Relaxed structures: Hf3NbN4

Biaxial strain was applied to Hf3NbN4 in the (010) plane. Positive strain is tensile. Indices refer to the conventional cell of the ordered crystal (C2/m). On the cubic axes of the simpler crystal in which Nb and Hf aren't told apart, (010) is of the type {110}. The atoms and the rest of the lattice relaxed, so that the only stress is the imposed one.

Hf3NbN4 (C2/m), relaxed in PBE (SIESTA):
{"group": "C2/m", "cell": {"a": 10.566, "b": 3.189, "c": 5.599, "beta": 100.56}, "sites": [["Hf", "2c", 0, 0, 0.5], ["Hf", "4i", 0.2415, 0, 0.2408], ["N", "4i", 0.1271, 0.5, 0.3859], ["N", "4i", 0.1284, 0, 0.8661], ["Nb", "2b", 0, 0.5, 0]]}

Hf3NbN4 (C2/m), -2.4% biaxial strain in the (010) plane, relaxed in PBEsol (Quantum ESPRESSO):
{"group": "C2/m", "cell": {"a": 10.196, "b": 3.21, "c": 5.384, "beta": 100.43}, "sites": [["Hf", "2c", 0, 0, 0.5], ["Hf", "4i", 0.2448, 0, 0.2444], ["N", "4i", 0.1264, 0.5, 0.3823], ["N", "4i", 0.1271, 0, 0.8693], ["Nb", "2b", 0, 0.5, 0]]}

Hf3NbN4 (C2/m), -2.4% biaxial strain in the (010) plane, relaxed in PBE (SIESTA):
{"group": "C2/m", "cell": {"a": 10.313, "b": 3.247, "c": 5.464, "beta": 100.57}, "sites": [["Hf", "2c", 0, 0, 0.5], ["Hf", "4i", 0.2435, 0, 0.2434], ["N", "4i", 0.1266, 0.5, 0.384], ["N", "4i", 0.1278, 0, 0.8679], ["Nb", "2b", 0, 0.5, 0]]}

Hf3NbN4 (C2/m), -1.2% biaxial strain in the (010) plane, relaxed in PBEsol (Quantum ESPRESSO):
{"group": "C2/m", "cell": {"a": 10.322, "b": 3.179, "c": 5.45, "beta": 100.43}, "sites": [["Hf", "2c", 0, 0, 0.5], ["Hf", "4i", 0.244, 0, 0.2433], ["N", "4i", 0.1267, 0.5, 0.3833], ["N", "4i", 0.1273, 0, 0.8684], ["Nb", "2b", 0, 0.5, 0]]}

Hf3NbN4 (C2/m), -1.2% biaxial strain in the (010) plane, relaxed in PBE (SIESTA):
{"group": "C2/m", "cell": {"a": 10.44, "b": 3.216, "c": 5.532, "beta": 100.57}, "sites": [["Hf", "2c", 0, 0, 0.5], ["Hf", "4i", 0.2425, 0, 0.2421], ["N", "4i", 0.1269, 0.5, 0.3851], ["N", "4i", 0.128, 0, 0.8669], ["Nb", "2b", 0, 0.5, 0]]}

Hf3NbN4 (C2/m), +1.2% biaxial strain in the (010) plane, relaxed in PBEsol (Quantum ESPRESSO):
{"group": "C2/m", "cell": {"a": 10.572, "b": 3.128, "c": 5.583, "beta": 100.43}, "sites": [["Hf", "2c", 0, 0, 0.5], ["Hf", "4i", 0.2422, 0, 0.2409], ["N", "4i", 0.1272, 0.5, 0.3848], ["N", "4i", 0.1278, 0, 0.8669], ["Nb", "2b", 0, 0.5, 0]]}

Hf3NbN4 (C2/m), +1.2% biaxial strain in the (010) plane, relaxed in PBE (SIESTA):
{"group": "C2/m", "cell": {"a": 10.694, "b": 3.164, "c": 5.666, "beta": 100.57}, "sites": [["Hf", "2c", 0, 0, 0.5], ["Hf", "4i", 0.2404, 0, 0.2395], ["N", "4i", 0.1273, 0.5, 0.3867], ["N", "4i", 0.1287, 0, 0.8651], ["Nb", "2b", 0, 0.5, 0]]}

Hf3NbN4 (C2/m), +2.4% biaxial strain in the (010) plane, relaxed in PBEsol (Quantum ESPRESSO):
{"group": "C2/m", "cell": {"a": 10.698, "b": 3.104, "c": 5.649, "beta": 100.43}, "sites": [["Hf", "2c", 0, 0, 0.5], ["Hf", "4i", 0.2411, 0, 0.2396], ["N", "4i", 0.1273, 0.5, 0.3853], ["N", "4i", 0.1281, 0, 0.8662], ["Nb", "2b", 0, 0.5, 0]]}

Hf3NbN4 (C2/m), +2.4% biaxial strain in the (010) plane, relaxed in PBE (SIESTA):
{"group": "C2/m", "cell": {"a": 10.821, "b": 3.139, "c": 5.733, "beta": 100.57}, "sites": [["Hf", "2c", 0, 0, 0.5], ["Hf", "4i", 0.2391, 0, 0.2378], ["N", "4i", 0.1273, 0.5, 0.3871], ["N", "4i", 0.1292, 0, 0.8644], ["Nb", "2b", 0, 0.5, 0]]}

Hf3NbN4 (C2/m), +2.4% biaxial strain in the (010) plane, other dimensions held, relaxed in PBEsol (Quantum ESPRESSO):
{"group": "C2/m", "cell": {"a": 10.698, "b": 3.153, "c": 5.649, "beta": 100.43}, "sites": [["Hf", "2c", 0, 0, 0.5], ["Hf", "4i", 0.2413, 0, 0.2401], ["N", "4i", 0.1273, 0.5, 0.3853], ["N", "4i", 0.1284, 0, 0.8664], ["Nb", "2b", 0, 0.5, 0]]}

Hf3NbN4 (C2/m), +2.4% biaxial strain in the (010) plane, other dimensions held, relaxed in PBE (SIESTA):
{"group": "C2/m", "cell": {"a": 10.821, "b": 3.189, "c": 5.733, "beta": 100.57}, "sites": [["Hf", "2c", 0, 0, 0.5], ["Hf", "4i", 0.2391, 0, 0.2383], ["N", "4i", 0.1274, 0.5, 0.387], ["N", "4i", 0.1295, 0, 0.8646], ["Nb", "2b", 0, 0.5, 0]]}
